Relaxed structures from a DFT study of As on O's site in ZnO (P63mc)

They can include metastable forms and reference structures, such as a clean host or a free molecule. Learned potentials proposed many of the starting structures, and made any amorphous part.

A periodic cell (AsO69Zn70, atomic moments summing to 0.7 μB), relaxed in r2SCAN:
140
Lattice="9.7064 5.604 -5.2116 3.2355 11.208 5.2116 11.3242 -2.802 5.2116" pbc="T T T"
O 11.396 4.537 -3.255
As 9.689 7.448 -3.289
O 8.03 4.615 -3.239
Zn 6.419 3.676 -2.598
Zn 9.706 3.765 -2.625
Zn 11.543 6.319 -2.48
Zn 7.798 6.363 -2.403
O 1.691 0.9 -0.797
O 6.454 3.731 -0.623
O 12.959 3.739 -0.64
O 16.193 3.744 -0.629
O 9.701 3.756 -0.645
O 14.584 6.539 -0.625
O 12.935 9.339 -0.636
O 11.332 12.17 -0.623
O 8.019 6.499 -0.483
O 11.387 6.5 -0.528
O 9.703 9.415 -0.532
Zn 9.697 1.877 -0.064
Zn 9.71 7.477 -0.086
Zn 3.21 1.849 0.005
Zn 6.461 1.862 0.008
Zn 12.966 1.865 -0.047
Zn 11.332 4.618 0.042
Zn 4.832 4.658 0.011
Zn 14.573 4.672 -0.005
Zn 17.835 4.656 -0.008
Zn 12.986 7.49 0.026
Zn 16.214 7.459 -0.002
Zn 8.045 10.311 0.026
Zn 11.359 10.307 0.025
Zn 14.552 10.272 -0.011
Zn 12.947 13.117 -0.002
Zn 8.081 4.611 0.066
Zn 6.415 7.497 0.066
O 9.684 1.89 1.909
O 12.979 1.89 1.922
O 9.7 7.472 1.922
O 17.76 10.31 1.945
O 16.186 13.038 1.947
O 4.88 -0.945 1.971
O 3.285 1.836 1.987
O 6.492 1.869 1.982
O 16.165 1.864 1.986
O 17.727 4.647 1.974
O 1.616 4.738 1.986
O 4.822 4.654 1.987
O 8.069 4.656 2.023
O 11.313 4.655 2.003
O 14.53 4.674 1.967
O 6.445 7.468 2.023
O 12.943 7.475 1.997
O 16.185 7.459 1.975
O 19.332 7.606 1.952
O 8.064 10.274 1.992
O 11.324 10.278 1.995
O 14.544 10.269 1.969
O 9.685 13.048 1.964
O 12.93 13.091 1.974
Zn 11.329 0.984 2.45
Zn 4.907 0.913 2.612
Zn 8.116 0.932 2.595
Zn 14.542 0.927 2.616
Zn 3.19 3.712 2.598
Zn 6.44 3.73 2.621
Zn 9.696 3.723 2.616
Zn 12.932 3.73 2.617
Zn 16.105 3.725 2.615
Zn 4.83 6.517 2.62
Zn 8.095 6.546 2.578
Zn 11.303 6.543 2.573
Zn 14.563 6.537 2.592
Zn 17.821 6.525 2.585
Zn 6.451 9.343 2.615
Zn 9.694 9.328 2.569
Zn 12.936 9.339 2.611
Zn 16.172 9.337 2.565
Zn 19.382 9.447 2.593
Zn 8.068 12.134 2.616
Zn 14.55 12.145 2.565
Zn 11.318 12.151 2.589
Zn 17.817 12.159 2.574
Zn 16.25 14.872 2.602
Zn 20.952 6.838 2.725
O 9.682 -1.88 4.449
O 11.329 1.026 4.408
O 17.825 12.164 4.548
O 8.118 0.922 4.576
O 14.538 0.923 4.595
O 6.464 3.727 4.594
O 9.704 3.74 4.582
O 12.943 3.737 4.59
O 16.165 3.725 4.589
O 4.841 6.539 4.594
O 8.094 6.545 4.56
O 11.313 6.535 4.555
O 14.56 6.524 4.563
O 17.804 6.525 4.564
O 6.468 9.342 4.583
O 9.693 9.336 4.551
O 12.932 9.337 4.587
O 16.186 9.347 4.552
O 3.24 9.374 4.578
O 19.416 9.359 4.565
O 8.084 12.143 4.59
O 11.309 12.153 4.561
O 14.566 12.154 4.551
O 21.041 12.159 4.581
Zn 11.364 -0.9 4.837
Zn 16.178 7.466 5.147
Zn 9.741 1.862 5.199
Zn 12.912 1.86 5.215
Zn 8.088 4.679 5.18
Zn 11.32 4.674 5.199
Zn 14.552 4.669 5.22
Zn 12.936 7.448 5.168
Zn 6.475 7.472 5.181
Zn 9.707 7.476 5.192
Zn 4.862 10.316 5.206
Zn 8.085 10.268 5.202
Zn 11.296 10.283 5.166
Zn 14.558 10.279 5.152
Zn 17.8 10.303 5.166
Zn 21.027 10.292 5.201
Zn 19.43 13.091 5.221
Zn 22.656 13.119 5.203
O 12.952 7.459 7.143
O 16.182 7.451 7.12
O 11.313 10.293 7.141
O 14.57 10.286 7.141
O 17.826 10.299 7.135
O 11.327 4.706 7.181
O 14.572 4.695 7.193
O 9.724 7.487 7.169
Zn 12.931 9.337 7.692
Zn 16.216 9.327 7.67
Zn 12.95 3.801 7.825
Zn 11.337 6.569 7.819
Zn 14.572 6.567 7.81
Zn 9.735 9.342 7.821

A periodic cell (AsO69Zn70, charge +2, atomic moments summing to 2.2 μB), relaxed in r2SCAN:
140
Lattice="9.7064 5.604 -5.2116 3.2355 11.208 5.2116 11.3242 -2.802 5.2116" pbc="T T T"
O 8.054 4.614 -3.253
As 9.699 7.469 -3.349
O 11.344 4.618 -3.244
Zn 6.424 3.664 -2.61
Zn 9.7 3.712 -2.606
Zn 7.726 6.327 -2.451
Zn 11.676 6.331 -2.452
O 1.665 0.911 -0.71
O 6.472 3.742 -0.641
O 12.929 3.746 -0.645
O 16.163 3.736 -0.642
O 9.7 3.754 -0.637
O 8.06 6.521 -0.574
O 11.351 6.524 -0.573
O 14.558 6.546 -0.642
O 12.937 9.337 -0.63
O 9.708 9.373 -0.573
O 11.331 12.136 -0.642
Zn 3.255 1.871 -0.022
Zn 6.478 1.872 -0.006
Zn 9.697 1.877 -0.027
Zn 12.96 1.873 -0.03
Zn 11.317 4.63 0.049
Zn 4.856 4.671 -0.003
Zn 14.55 4.677 -0.02
Zn 17.774 4.667 -0.033
Zn 9.707 7.474 0
Zn 12.98 7.499 0.046
Zn 16.182 7.473 -0.006
Zn 8.049 10.291 0.05
Zn 11.367 10.294 0.047
Zn 14.559 10.272 0.019
Zn 12.946 13.077 -0.006
Zn 8.085 4.627 0.055
Zn 6.431 7.491 0.055
O 4.841 -0.933 1.975
O 3.294 1.866 1.967
O 6.499 1.889 1.967
O 9.691 1.898 1.952
O 12.976 1.894 1.951
O 16.185 1.872 1.969
O 1.649 4.722 1.966
O 4.846 4.665 1.968
O 8.077 4.673 2.004
O 11.31 4.669 2.001
O 14.531 4.689 1.953
O 17.731 4.667 1.96
O 6.468 7.461 2.004
O 9.702 7.47 1.962
O 12.935 7.479 2.001
O 16.174 7.476 1.973
O 19.379 7.512 1.965
O 8.08 10.264 2.002
O 11.327 10.265 2.002
O 14.54 10.262 1.993
O 17.757 10.276 1.973
O 9.708 13.043 1.954
O 16.161 13.039 1.973
O 12.944 13.071 1.973
Zn 11.331 1.017 2.489
Zn 4.939 0.925 2.598
Zn 8.101 0.941 2.596
Zn 14.568 0.938 2.599
Zn 3.248 3.741 2.615
Zn 6.456 3.745 2.622
Zn 9.691 3.748 2.628
Zn 16.091 3.731 2.602
Zn 12.937 3.751 2.611
Zn 4.855 6.519 2.622
Zn 8.093 6.54 2.617
Zn 11.316 6.543 2.608
Zn 14.558 6.546 2.6
Zn 17.771 6.544 2.606
Zn 6.473 9.32 2.628
Zn 9.706 9.331 2.608
Zn 12.938 9.338 2.647
Zn 16.153 9.339 2.622
Zn 19.372 9.404 2.599
Zn 8.098 12.132 2.611
Zn 11.33 12.137 2.6
Zn 14.546 12.12 2.622
Zn 17.794 12.139 2.589
Zn 16.216 14.873 2.598
Zn 21.031 6.948 2.759
O 9.658 -1.897 4.497
O 11.33 0.989 4.5
Zn 11.322 -0.934 4.604
O 8.097 0.929 4.579
O 14.558 0.932 4.579
O 6.457 3.733 4.59
O 9.698 3.74 4.597
O 12.947 3.745 4.584
O 16.183 3.733 4.571
O 4.844 6.526 4.59
O 8.086 6.536 4.587
O 11.318 6.534 4.581
O 14.566 6.532 4.57
O 17.808 6.524 4.574
O 3.236 9.347 4.579
O 6.47 9.33 4.598
O 9.7 9.335 4.581
O 12.947 9.343 4.627
O 16.176 9.342 4.608
O 19.416 9.326 4.567
O 8.098 12.141 4.585
O 14.56 12.139 4.608
O 17.803 12.148 4.565
O 21.023 12.13 4.569
O 11.322 12.15 4.571
Zn 9.703 1.877 5.189
Zn 12.957 1.884 5.189
Zn 8.071 4.671 5.207
Zn 11.32 4.671 5.204
Zn 14.567 4.674 5.205
Zn 6.464 7.455 5.207
Zn 9.701 7.469 5.205
Zn 12.943 7.452 5.187
Zn 16.18 7.46 5.185
Zn 4.859 10.265 5.19
Zn 8.088 10.269 5.204
Zn 11.308 10.285 5.187
Zn 14.563 10.276 5.239
Zn 17.808 10.289 5.182
Zn 21.032 10.263 5.192
Zn 19.414 13.077 5.197
Zn 22.636 13.058 5.178
O 11.32 4.657 7.186
O 14.594 4.683 7.179
O 12.943 7.437 7.168
O 16.194 7.444 7.163
O 9.702 7.469 7.182
O 11.294 10.292 7.168
O 17.833 10.291 7.163
O 14.566 10.278 7.267
Zn 12.878 9.303 7.696
Zn 16.252 9.304 7.703
Zn 12.979 3.813 7.809
Zn 11.311 6.53 7.8
Zn 14.573 6.544 7.808
Zn 9.695 9.331 7.8

A periodic cell (AsO35Zn36, charge +3), relaxed in r2SCAN:
72
Lattice="9.7064 0 0 4.8532 8.406 0 0 0 10.4233" pbc="T T T"
Zn 11.354 4.684 0.05
Zn 8.103 4.651 0.066
Zn 1.776 0.484 1.722
O 6.535 7.018 1.722
O 3.12 1.812 1.919
O 6.336 1.881 1.95
O 4.792 4.562 1.948
O 12.93 7.308 1.907
O 8.157 4.554 2.026
O 11.261 4.593 2.014
O 9.711 7.486 1.964
Zn 7.521 0.574 2.474
Zn 4.708 0.926 2.609
Zn 3.179 3.679 2.603
Zn 6.458 3.758 2.569
Zn 4.867 6.428 2.559
Zn 8.171 6.427 2.606
Zn 11.259 6.429 2.578
Zn 9.705 3.734 2.818
As 9.969 1.405 3.324
O 8.403 0.993 4.285
O 6.52 3.805 4.538
O 4.921 6.585 4.52
O 11.383 6.704 4.522
O 4.857 1.031 4.566
O 3.219 3.799 4.569
O 8.075 6.71 4.552
O 1.354 1.191 4.771
O 9.715 4.029 4.812
Zn 4.872 4.709 5.147
Zn 13.039 7.521 5.142
Zn 3.252 1.975 5.222
Zn 6.425 2.011 5.197
Zn 6.462 7.568 5.214
Zn 9.74 7.552 5.193
Zn 8.01 4.869 5.252
Zn 11.431 4.882 5.255
Zn 9.806 2.429 5.802
O 6.511 1.89 7.122
O 4.86 4.64 7.11
O 9.747 7.505 7.144
O 12.956 7.517 7.088
O 3.214 1.866 7.18
O 8.073 4.692 7.206
O 11.349 4.715 7.212
O 6.48 7.489 7.183
O 9.724 1.914 7.604
Zn 4.828 6.505 7.69
Zn 8.008 0.889 7.842
Zn 4.875 0.952 7.761
Zn 3.246 3.76 7.799
Zn 6.465 3.764 7.825
Zn 8.146 6.573 7.756
Zn 11.351 6.592 7.812
Zn 1.705 0.875 7.894
Zn 9.709 4.002 7.97
O 4.874 0.922 9.732
O 4.796 6.447 9.652
O 8.214 6.457 9.713
O 3.211 3.73 9.765
O 6.492 3.746 9.793
O 11.325 6.517 9.774
O 8.058 0.892 9.851
Zn 9.71 1.846 9.929
O 9.734 3.734 9.9
O 1.641 0.803 9.994
Zn 6.493 7.148 10.154
Zn 3.328 1.907 10.337
Zn 12.964 7.394 10.348
Zn 6.444 1.895 10.381
Zn 4.841 4.627 10.407
Zn 9.736 7.479 10.404

A periodic cell (AsO35Zn36, charge +3), relaxed in HSE06:
72
Lattice="9.7064 0 0 4.8532 8.406 0 0 0 10.4233" pbc="T T T"
Zn 9.71 7.497 0.004
O 1.44 1.051 0.107
Zn 6.464 7.361 0.119
As 1.276 1.685 1.815
O 3.064 2.017 1.92
O 4.848 4.547 1.913
O 8.178 4.51 1.948
O 11.378 4.835 1.94
O 6.374 1.855 1.954
O 6.504 7.027 2.047
O 9.663 7.521 1.978
O 12.979 7.531 1.977
Zn 9.84 3.762 2.507
Zn 4.731 6.351 2.535
Zn 4.715 0.955 2.579
Zn 6.491 3.735 2.579
Zn 3.212 3.883 2.64
Zn 8.225 6.353 2.608
Zn 11.297 6.64 2.598
Zn 7.742 0.815 2.737
Zn 6.202 8.366 3.373
O 4.811 0.967 4.53
O 9.762 3.695 4.505
O 6.474 3.762 4.543
O 4.914 6.607 4.533
O 8.095 0.979 4.604
O 3.236 3.763 4.58
O 8.127 6.514 4.585
O 11.343 6.612 4.557
O 1.601 0.798 5.083
Zn 3.271 1.927 5.23
Zn 6.411 1.918 5.197
Zn 8.133 4.616 5.154
Zn 4.866 4.684 5.195
Zn 11.326 4.743 5.154
Zn 9.714 7.509 5.213
Zn 12.977 7.469 5.22
Zn 9.66 1.925 5.288
Zn 6.549 7.088 5.534
O 6.42 1.91 7.149
O 8.061 4.717 7.123
O 11.335 4.748 7.109
O 3.239 1.926 7.238
O 4.856 4.723 7.153
O 9.687 7.502 7.178
O 12.956 7.48 7.168
Zn 1.629 0.907 7.3
O 9.676 1.91 7.387
O 6.47 7.413 7.414
Zn 7.953 0.906 7.739
Zn 3.223 3.823 7.748
Zn 9.713 3.909 7.705
Zn 4.845 0.944 7.802
Zn 6.462 3.776 7.779
Zn 11.315 6.588 7.795
Zn 4.785 6.526 7.914
Zn 8.158 6.521 7.91
O 8.024 0.952 9.743
Zn 9.609 1.975 9.672
O 3.203 3.807 9.726
O 9.725 3.861 9.693
O 4.821 0.953 9.787
O 6.474 3.755 9.754
O 11.319 6.614 9.765
O 4.83 6.57 9.864
O 8.088 6.565 9.859
Zn 3.314 1.988 10.251
Zn 6.445 1.91 10.393
Zn 4.855 4.67 10.372
Zn 8.079 4.673 10.407
Zn 11.329 4.763 10.389
Zn 12.922 7.52 10.413

A periodic cell (AsO35Zn36, charge +2, net moment 3 μB), relaxed in HSE06:
72
Lattice="9.7064 0 0 4.8532 8.406 0 0 0 10.4233" pbc="T T T"
Zn 4.861 4.675 0.001
As 9.707 1.869 1.807
O 3.249 1.873 1.969
O 6.461 1.873 1.97
O 4.856 4.671 1.977
O 8.083 4.678 1.97
O 11.336 4.678 1.969
O 6.476 7.462 1.97
O 9.71 7.472 1.986
O 12.942 7.46 1.971
Zn 4.855 0.933 2.594
Zn 3.254 3.746 2.61
Zn 6.459 3.748 2.61
Zn 4.858 6.521 2.61
Zn 8.09 6.538 2.595
Zn 11.326 6.538 2.594
Zn 1.98 0.727 2.813
Zn 7.732 0.728 2.813
Zn 9.709 4.155 2.814
O 4.857 0.932 4.559
O 3.243 3.741 4.572
O 6.471 3.741 4.573
O 4.857 6.536 4.573
O 8.097 6.543 4.561
O 11.324 6.543 4.56
O 1.64 0.925 4.675
O 8.071 0.924 4.676
O 9.71 3.762 4.676
Zn 3.29 1.908 5.249
Zn 9.709 1.871 5.25
Zn 4.858 4.673 5.221
Zn 8.036 4.699 5.25
Zn 6.468 7.413 5.249
Zn 12.954 7.413 5.25
Zn 9.711 7.476 5.224
Zn 6.425 1.908 5.25
Zn 11.386 4.698 5.25
O 3.268 1.887 7.197
O 6.44 1.887 7.199
O 4.855 4.671 7.189
O 8.058 4.689 7.198
O 11.358 4.689 7.199
O 6.472 7.435 7.197
O 12.944 7.435 7.198
O 9.708 7.473 7.191
O 9.708 1.869 7.26
Zn 1.69 0.892 7.706
Zn 8.018 0.892 7.708
Zn 9.707 3.819 7.707
Zn 4.854 0.92 7.843
Zn 3.254 3.747 7.84
Zn 6.455 3.746 7.841
Zn 4.855 6.518 7.841
Zn 8.101 6.545 7.843
Zn 11.313 6.546 7.843
O 1.662 0.915 9.718
O 8.057 0.916 9.718
Zn 9.713 1.873 9.718
O 9.712 3.785 9.719
O 4.86 0.935 9.815
O 3.24 3.739 9.814
O 6.48 3.739 9.814
O 4.86 6.545 9.815
O 8.098 6.544 9.814
O 11.328 6.544 9.815
Zn 3.245 1.875 10.393
Zn 6.474 1.876 10.394
Zn 8.091 4.677 10.398
Zn 11.335 4.676 10.393
Zn 6.478 7.472 10.398
Zn 9.713 7.476 10.42
Zn 12.95 7.472 10.395

A periodic cell (AsO35Zn36, charge +1, net moment 2 μB), relaxed in HSE06:
72
Lattice="9.7064 0 0 4.8532 8.406 0 0 0 10.4233" pbc="T T T"
Zn 4.857 4.676 0.009
As 9.708 1.867 1.849
O 3.26 1.878 1.96
O 6.446 1.883 1.963
O 4.836 4.672 1.983
O 8.065 4.707 1.975
O 11.304 4.685 1.988
O 6.498 7.418 1.964
O 9.712 7.488 1.986
O 12.921 7.464 1.983
Zn 4.855 0.942 2.595
Zn 3.22 3.753 2.602
Zn 6.462 3.76 2.6
Zn 4.851 6.534 2.594
Zn 8.117 6.531 2.612
Zn 11.309 6.527 2.607
Zn 1.947 0.725 2.746
Zn 7.757 0.765 2.806
Zn 9.665 3.999 2.817
O 1.645 0.93 4.636
O 4.858 0.944 4.561
O 3.236 3.758 4.572
O 6.468 3.757 4.574
O 4.853 6.543 4.565
O 8.101 6.561 4.579
O 11.325 6.561 4.575
O 8.053 0.926 4.691
O 9.705 3.816 4.742
Zn 3.278 1.915 5.22
Zn 6.425 1.923 5.248
Zn 9.706 1.898 5.187
Zn 4.853 4.683 5.219
Zn 6.463 7.432 5.225
Zn 12.955 7.427 5.249
Zn 9.715 7.49 5.232
Zn 8.034 4.718 5.267
Zn 11.376 4.716 5.261
O 3.278 1.897 7.169
O 6.442 1.897 7.195
O 9.716 1.861 7.194
O 4.854 4.675 7.191
O 8.061 4.688 7.219
O 11.354 4.691 7.217
O 6.475 7.426 7.173
O 12.945 7.435 7.199
O 9.713 7.479 7.2
Zn 1.683 0.9 7.666
Zn 8.044 0.911 7.695
Zn 9.708 3.778 7.721
Zn 4.855 0.932 7.841
Zn 3.25 3.745 7.845
Zn 4.858 6.528 7.845
Zn 8.101 6.548 7.846
Zn 6.455 3.751 7.852
Zn 11.319 6.546 7.859
O 1.728 0.873 9.632
O 8.047 0.904 9.675
O 9.715 3.738 9.716
O 4.872 0.934 9.81
O 3.236 3.739 9.819
O 6.477 3.743 9.823
O 4.86 6.548 9.819
O 8.113 6.526 9.813
O 11.331 6.532 9.829
Zn 9.758 1.797 9.878
Zn 3.243 1.864 10.385
Zn 6.496 1.869 10.39
Zn 8.114 4.657 10.413
Zn 11.312 4.657 10.417
Zn 6.492 7.474 10.398
Zn 9.716 7.476 10.421
Zn 12.948 7.488 10.408

A periodic cell (AsO35Zn36, net moment 1 μB), relaxed in HSE06:
72
Lattice="9.7064 0 0 4.8532 8.406 0 0 0 10.4233" pbc="T T T"
Zn 4.855 4.673 0.021
Zn 9.715 7.479 0.003
As 9.711 1.863 1.885
O 3.244 1.844 1.982
O 6.449 1.859 1.979
O 4.831 4.651 1.992
O 8.036 4.746 1.963
O 11.319 4.698 1.978
O 6.513 7.377 1.963
O 12.92 7.438 1.976
O 9.725 7.486 1.988
Zn 4.843 0.938 2.605
Zn 3.207 3.721 2.592
Zn 6.474 3.743 2.585
Zn 4.86 6.53 2.583
Zn 11.315 6.526 2.609
Zn 8.124 6.551 2.624
Zn 9.646 3.985 2.747
Zn 1.813 0.732 2.765
Zn 7.813 0.759 2.808
O 4.872 0.936 4.575
O 3.248 3.745 4.57
O 6.471 3.749 4.568
O 4.863 6.532 4.567
O 8.117 6.556 4.593
O 11.332 6.558 4.579
O 1.691 0.898 4.711
O 8.043 0.908 4.715
O 9.712 3.819 4.704
Zn 9.728 1.883 5.113
Zn 3.291 1.903 5.234
Zn 6.435 1.916 5.249
Zn 4.858 4.674 5.215
Zn 8.046 4.704 5.239
Zn 11.378 4.704 5.231
Zn 6.476 7.416 5.244
Zn 9.725 7.487 5.239
Zn 12.965 7.417 5.252
O 9.713 1.873 7.131
O 3.282 1.897 7.189
O 6.44 1.898 7.199
O 4.855 4.672 7.192
O 8.048 4.696 7.191
O 11.371 4.698 7.187
O 6.472 7.426 7.194
O 12.952 7.431 7.2
O 9.717 7.481 7.209
Zn 1.652 0.919 7.67
Zn 8.069 0.924 7.679
Zn 9.71 3.776 7.666
Zn 4.857 0.936 7.863
Zn 3.247 3.744 7.854
Zn 6.462 3.75 7.857
Zn 4.86 6.524 7.859
Zn 8.101 6.545 7.852
Zn 11.325 6.542 7.861
O 1.687 0.901 9.628
O 8.04 0.908 9.642
O 9.711 3.821 9.623
O 4.862 0.945 9.829
O 3.233 3.736 9.827
O 6.477 3.741 9.827
O 4.859 6.543 9.827
O 8.102 6.549 9.811
O 11.335 6.545 9.826
Zn 9.722 1.885 9.987
Zn 3.21 1.854 10.412
Zn 6.511 1.862 10.407
Zn 8.123 4.666 10.412
Zn 11.298 4.66 10.413
Zn 6.481 7.508 10.413
Zn 12.954 7.511 10.408

A periodic cell (AsO35Zn36, charge -1), relaxed in HSE06:
72
Lattice="9.7064 0 0 4.8532 8.406 0 0 0 10.4233" pbc="T T T"
Zn 3.204 1.853 0.004
Zn 6.516 1.852 0.006
Zn 4.862 4.68 0.037
Zn 8.133 4.653 0.004
Zn 11.295 4.654 0.003
Zn 6.476 7.528 0.007
Zn 9.711 7.476 0.009
Zn 12.948 7.525 0.007
As 9.701 1.849 1.923
O 3.324 1.868 1.972
O 6.381 1.865 1.973
O 4.859 4.675 2.001
O 8.058 4.738 1.973
O 11.366 4.74 1.972
O 6.522 7.404 1.974
O 12.891 7.392 1.973
O 9.706 7.47 1.991
Zn 4.851 0.911 2.631
Zn 3.224 3.728 2.576
Zn 6.494 3.724 2.577
Zn 8.106 6.541 2.632
Zn 11.302 6.541 2.633
Zn 4.855 6.568 2.576
Zn 1.834 0.819 2.734
Zn 7.867 0.805 2.73
Zn 9.714 3.963 2.722
O 4.858 0.922 4.603
O 3.253 3.747 4.571
O 6.468 3.745 4.571
O 4.859 6.533 4.57
O 8.107 6.547 4.604
O 11.314 6.547 4.604
O 1.704 0.893 4.719
O 8.012 0.89 4.716
O 9.714 3.825 4.711
Zn 9.71 1.867 5.033
Zn 3.285 1.907 5.236
Zn 6.434 1.906 5.234
Zn 4.862 4.677 5.209
Zn 8.049 4.691 5.232
Zn 11.379 4.691 5.234
Zn 6.47 7.423 5.234
Zn 12.954 7.421 5.234
Zn 9.711 7.476 5.254
O 9.707 1.869 7.086
O 3.279 1.9 7.193
O 6.43 1.899 7.192
O 4.856 4.673 7.192
O 8.045 4.691 7.191
O 11.372 4.691 7.192
O 6.468 7.425 7.192
O 12.947 7.423 7.193
O 9.707 7.473 7.223
Zn 1.635 0.927 7.658
Zn 8.072 0.925 7.659
Zn 9.707 3.755 7.658
Zn 4.854 0.935 7.866
Zn 3.25 3.745 7.863
Zn 6.461 3.744 7.862
Zn 4.854 6.528 7.863
Zn 8.088 6.538 7.863
Zn 11.324 6.537 7.864
O 1.688 0.906 9.612
O 8.029 0.903 9.612
O 9.713 3.818 9.612
O 4.859 0.938 9.822
O 3.241 3.741 9.828
O 6.478 3.74 9.827
O 4.859 6.55 9.828
O 8.092 6.544 9.82
O 11.329 6.544 9.821
Zn 9.713 1.88 10.049

A periodic cell (AsO35Zn36, charge +3), relaxed in DD-RSH-CAM:
72
Lattice="9.7064 0 0 4.8532 8.406 0 0 0 10.4233" pbc="T T T"
Zn 9.71 7.496 0.002
O 1.449 1.058 0.115
Zn 6.461 7.358 0.119
As 1.306 1.683 1.796
O 3.066 2.013 1.907
O 4.846 4.546 1.916
O 11.383 4.829 1.94
O 6.38 1.854 1.954
O 8.167 4.527 1.951
O 6.488 7.044 2.045
O 9.662 7.519 1.98
O 12.969 7.524 1.979
Zn 9.831 3.808 2.533
Zn 4.731 6.349 2.528
Zn 4.728 0.952 2.58
Zn 6.489 3.732 2.581
Zn 3.214 3.873 2.635
Zn 8.202 6.372 2.604
Zn 11.293 6.632 2.596
Zn 7.741 0.807 2.739
Zn 6.173 8.359 3.391
O 4.812 0.966 4.531
O 9.758 3.699 4.525
O 6.471 3.762 4.548
O 4.916 6.616 4.528
O 8.093 0.976 4.604
O 3.234 3.764 4.576
O 8.117 6.52 4.585
O 11.341 6.609 4.557
O 1.594 0.8 5.097
Zn 3.274 1.926 5.226
Zn 6.411 1.918 5.196
Zn 8.124 4.627 5.155
Zn 4.862 4.686 5.189
Zn 11.331 4.742 5.162
Zn 9.71 7.505 5.21
Zn 12.972 7.468 5.221
Zn 9.65 1.926 5.294
Zn 6.544 7.102 5.533
O 6.425 1.908 7.147
O 4.859 4.726 7.15
O 8.063 4.719 7.124
O 11.337 4.743 7.115
O 3.244 1.923 7.229
O 9.688 7.501 7.179
O 12.955 7.478 7.169
Zn 1.631 0.907 7.267
O 9.679 1.91 7.397
O 6.472 7.414 7.41
Zn 7.958 0.904 7.742
Zn 3.229 3.818 7.748
Zn 9.713 3.909 7.711
Zn 4.849 0.944 7.8
Zn 6.463 3.775 7.781
Zn 11.315 6.585 7.796
Zn 4.792 6.529 7.914
Zn 8.153 6.525 7.914
O 8.035 0.951 9.741
Zn 9.623 1.968 9.652
O 3.208 3.801 9.725
O 9.724 3.855 9.692
O 4.83 0.952 9.785
O 6.475 3.753 9.759
O 11.319 6.609 9.768
O 4.828 6.565 9.866
O 8.087 6.563 9.863
Zn 3.323 1.985 10.245
Zn 6.453 1.905 10.389
Zn 4.856 4.667 10.373
Zn 8.084 4.669 10.406
Zn 11.33 4.756 10.384
Zn 12.921 7.518 10.412

A periodic cell (AsO35Zn36, charge +1, net moment 2 μB), relaxed in DD-RSH-CAM:
72
Lattice="9.7064 0 0 4.8532 8.406 0 0 0 10.4233" pbc="T T T"
Zn 4.856 4.674 0.009
Zn 9.714 7.474 -0.001
As 9.712 1.868 1.778
O 3.255 1.878 1.968
O 6.455 1.88 1.969
O 4.844 4.676 1.985
O 8.081 4.695 1.979
O 11.309 4.687 1.988
O 6.491 7.445 1.973
O 9.707 7.489 1.986
O 12.923 7.469 1.985
Zn 4.858 0.945 2.584
Zn 3.226 3.755 2.601
Zn 6.466 3.758 2.6
Zn 4.85 6.537 2.595
Zn 8.107 6.53 2.596
Zn 11.31 6.534 2.595
Zn 1.957 0.735 2.789
Zn 7.767 0.767 2.822
Zn 9.683 4.022 2.844
O 4.857 0.945 4.556
O 3.236 3.757 4.573
O 6.469 3.756 4.575
O 4.852 6.543 4.567
O 8.098 6.557 4.568
O 11.324 6.558 4.568
O 1.65 0.925 4.673
O 8.053 0.924 4.709
O 9.706 3.81 4.759
Zn 3.285 1.917 5.231
Zn 9.707 1.891 5.209
Zn 4.853 4.682 5.218
Zn 6.466 7.422 5.234
Zn 12.95 7.421 5.249
Zn 9.712 7.487 5.222
Zn 6.42 1.921 5.251
Zn 8.031 4.719 5.268
Zn 11.379 4.719 5.264
O 3.283 1.897 7.176
O 6.436 1.898 7.195
O 9.716 1.859 7.223
O 4.854 4.674 7.193
O 8.056 4.69 7.216
O 11.36 4.693 7.215
O 6.476 7.421 7.178
O 12.944 7.427 7.195
O 9.711 7.477 7.198
Zn 1.692 0.894 7.664
Zn 8.032 0.902 7.682
Zn 9.708 3.789 7.707
Zn 4.856 0.93 7.845
Zn 3.251 3.746 7.846
Zn 4.856 6.526 7.845
Zn 6.456 3.75 7.852
Zn 8.101 6.545 7.851
Zn 11.319 6.545 7.859
O 1.727 0.871 9.625
O 8.03 0.892 9.651
O 9.713 3.757 9.693
O 4.868 0.933 9.816
Zn 9.744 1.802 9.81
O 3.236 3.735 9.822
O 6.476 3.739 9.825
O 4.86 6.546 9.822
O 8.107 6.527 9.819
O 11.328 6.531 9.83
Zn 3.234 1.86 10.386
Zn 6.498 1.864 10.389
Zn 8.115 4.654 10.408
Zn 11.308 4.654 10.411
Zn 6.488 7.48 10.398
Zn 12.946 7.49 10.405
